Relaxed structures: Zr2Ir3In2

One point defect at a time was put into Zr2Ir3In2: Zr vacancy; Ir vacancy (11-fold site). The perfect cell has 28 atoms. Its lattice was held, and the atoms relaxed.

Zr2Ir3In2 (R-3m), relaxed in r2SCAN+D3(BJ)-ATM:
{"group": "R-3m", "cell": {"a": 4.597, "c": 21.732}, "sites": [["In", "6c", 0, 0, 0.13], ["Ir", "3a", 0, 0, 0], ["Ir", "6c", 0, 0, 0.257], ["Zr", "6c", 0, 0, 0.3825]]}

A neutral Zr vacancy in Zr2Ir3In2 (R-3m), 28-atom cell, relaxed in r2SCAN:
{"group": "R3m", "cell": {"a": 9.219, "c": 21.79}, "sites": [["In", "3a", 0, 0, 0.3702], ["In", "3a", 0, 0, 0.631], ["In", "9b", 0.1675, 0.3349, 0.9623], ["In", "9b", 0.1832, 0.3665, 0.7068], ["Ir", "3a", 0, 0, 0.2453], ["Ir", "3a", 0, 0, 0.5018], ["Ir", "3a", 0, 0, 0.7558], ["Ir", "9b", 0.0011, 0.5005, 0.5], ["Ir", "9b", 0.0018, 0.5009, 0.2438], ["Ir", "9b", 0.1732, 0.3465, 0.0899], ["Zr", "3a", 0, 0, 0.8803], ["Zr", "9b", 0.0056, 0.5028, 0.8796], ["Zr", "9b", 0.1676, 0.3353, 0.4503]]}

A neutral Zr vacancy in Zr2Ir3In2 (R-3m), 28-atom cell, relaxed in PBEsol:
{"group": "R3m", "cell": {"a": 9.156, "c": 21.691}, "sites": [["In", "3a", 0, 0, 0.3701], ["In", "3a", 0, 0, 0.631], ["In", "9b", 0.1675, 0.335, 0.9624], ["In", "9b", 0.1818, 0.3636, 0.7064], ["Ir", "3a", 0, 0, 0.2447], ["Ir", "3a", 0, 0, 0.5016], ["Ir", "3a", 0, 0, 0.7561], ["Ir", "9b", 0.0002, 0.5001, 0.4999], ["Ir", "9b", 0.0015, 0.5008, 0.2434], ["Ir", "9b", 0.1724, 0.3447, 0.0904], ["Zr", "3a", 0, 0, 0.8804], ["Zr", "9b", 0.0054, 0.5027, 0.8799], ["Zr", "9b", 0.1675, 0.3351, 0.4504]]}

A neutral Zr vacancy in Zr2Ir3In2 (R-3m), 28-atom cell, relaxed in r2SCAN+D3(BJ)-ATM:
{"group": "R3m", "cell": {"a": 9.194, "c": 21.732}, "sites": [["In", "3a", 0, 0, 0.3701], ["In", "3a", 0, 0, 0.6311], ["In", "9b", 0.1675, 0.335, 0.9623], ["In", "9b", 0.1831, 0.3662, 0.7066], ["Ir", "3a", 0, 0, 0.2452], ["Ir", "3a", 0, 0, 0.5017], ["Ir", "3a", 0, 0, 0.7557], ["Ir", "9b", 0.0006, 0.5003, 0.5], ["Ir", "9b", 0.0017, 0.5009, 0.2439], ["Ir", "9b", 0.1728, 0.3456, 0.0899], ["Zr", "3a", 0, 0, 0.8805], ["Zr", "9b", 0.0055, 0.5028, 0.8798], ["Zr", "9b", 0.1677, 0.3353, 0.4502]]}

A neutral Ir vacancy (11-fold site) in Zr2Ir3In2 (R-3m), 28-atom cell, relaxed in r2SCAN:
{"group": "R3m", "cell": {"a": 9.219, "c": 21.79}, "sites": [["In", "3a", 0, 0, 0.129], ["In", "3a", 0, 0, 0.8649], ["In", "9b", 0.0034, 0.5017, 0.8704], ["In", "9b", 0.013, 0.5065, 0.1306], ["Ir", "3a", 0, 0, 0.0022], ["Ir", "3a", 0, 0, 0.2564], ["Ir", "9b", 0.0001, 0.5001, 0.7422], ["Ir", "9b", 0.1677, 0.3355, 0.5909], ["Ir", "9b", 0.1707, 0.3414, 0.334], ["Zr", "3a", 0, 0, 0.3797], ["Zr", "3a", 0, 0, 0.6187], ["Zr", "9b", 0.0022, 0.5011, 0.618], ["Zr", "9b", 0.0115, 0.5057, 0.3826]]}

A neutral Ir vacancy (11-fold site) in Zr2Ir3In2 (R-3m), 28-atom cell, relaxed in PBEsol:
{"group": "R3m", "cell": {"a": 9.156, "c": 21.691}, "sites": [["In", "3a", 0, 0, 0.129], ["In", "3a", 0, 0, 0.8647], ["In", "9b", 0.0027, 0.5013, 0.8703], ["In", "9b", 0.0119, 0.5059, 0.1306], ["Ir", "3a", 0, 0, 0.0022], ["Ir", "3a", 0, 0, 0.2566], ["Ir", "9b", 0.0005, 0.5002, 0.7418], ["Ir", "9b", 0.1676, 0.3353, 0.5913], ["Ir", "9b", 0.1701, 0.3402, 0.3337], ["Zr", "3a", 0, 0, 0.3799], ["Zr", "3a", 0, 0, 0.6189], ["Zr", "9b", 0.002, 0.501, 0.618], ["Zr", "9b", 0.0128, 0.5064, 0.383]]}

A neutral Ir vacancy (11-fold site) in Zr2Ir3In2 (R-3m), 28-atom cell, relaxed in r2SCAN+D3(BJ)-ATM:
{"group": "R3m", "cell": {"a": 9.194, "c": 21.732}, "sites": [["In", "3a", 0, 0, 0.129], ["In", "3a", 0, 0, 0.8642], ["In", "9b", 0.0033, 0.5017, 0.8703], ["In", "9b", 0.0127, 0.5063, 0.1307], ["Ir", "3a", 0, 0, 0.0021], ["Ir", "3a", 0, 0, 0.2563], ["Ir", "9b", 0.0002, 0.5001, 0.7423], ["Ir", "9b", 0.1677, 0.3354, 0.5908], ["Ir", "9b", 0.1705, 0.3411, 0.334], ["Zr", "3a", 0, 0, 0.3799], ["Zr", "3a", 0, 0, 0.6186], ["Zr", "9b", 0.0024, 0.5012, 0.6179], ["Zr", "9b", 0.0122, 0.5061, 0.383]]}
